PtAuAs2 (P-3m1)

PtAuAs2 was built from PtAuBi2 (P-3m1) by replacing Bi by As.

The geometry is from r2SCAN (VASP, 450 eV cutoff) under symmetry constraints. Single-point runs followed with RPA@r2SCAN (VASP). Values from the hybrid HSE06 (VASP) and PBEsol (VASP) follow a separate relaxation.

Computing times, on virtual CPUs of a shared Intel Xeon server
Method | k-points | One run
r2SCAN (VASP) | 10×10×7 | not given
r2SCAN (GPAW) | 10×10×7 | 2.6 min on 4 CPUs
PBEsol (VASP) | 10×10×7 | not given
rMS-RPBEl (VASP) | 10×10×7 | not given
MS2 (VASP) | 10×10×7 | not given
HSE06 (VASP) | 8×8×6 | not given
RPA@r2SCAN (VASP) | n/a | not given
One run is the wall time to compute the 4-atom cell from scratch, at fixed geometry with those k-points, plus any analysis of its bands, orbitals and charges, which differs between methods. HSE06 (VASP) takes its exact exchange from every second k-point along each axis. The RPA's time for a cell covers about twenty starts of its program, on the primitive cell and several k-meshes, which count as one run.

A machine-learned potential finds that this structure, once disturbed, distorts and gains at least 12 meV per atom. The RPA's numerical error is about 5 meV per atom in a crystal with a clear gap and 15 in one without, or at times three times that, so it doesn't resolve smaller differences. The Fermi velocity is from interpolated bands, which at times puts it 10 to 20% too low. HSE06 tends to make a metal's bands too wide and its moments too large, so a GGA is often nearer to measurement. The density of states is a broadened average over interpolated bands, and can be 20% or more from the value at the Fermi level itself.

The crystal is trigonal, P-3m1 (No. 164), with a = 4.002 Å, c = 5.550 Å. Its sites are Pt 1a (0, 0, 0); Au 1b (0, 0, 1/2); As 2d (1/3, 2/3, 0.208).

Formation energy (eV/atom): r2SCAN gives −0.094, HSE06 gives −0.141, PBEsol gives −0.103, RPA@r2SCAN gives −0.038
Volume per atom (Å³): r2SCAN gives 19.25, HSE06 gives 19.07, PBEsol gives 18.87
Density of states at E_F (states/eV per atom): r2SCAN gives 0.43, HSE06 gives 0.33, PBEsol gives 0.46
Highest phonon at Γ (cm⁻¹): PBEsol gives 172
Mean Fermi velocity (10⁵ m/s): r2SCAN gives 6.2, HSE06 gives 7.5, PBEsol gives 6.0

It has no band gap in r2SCAN, and the states at the Fermi level are mainly As p and Pt d. It has none in HSE06 either.

At 0 K, PBEsol finds no imaginary vibration at the zone centre, though the machine-learned potential PET-OMat-S finds almost no stiffness against one strain.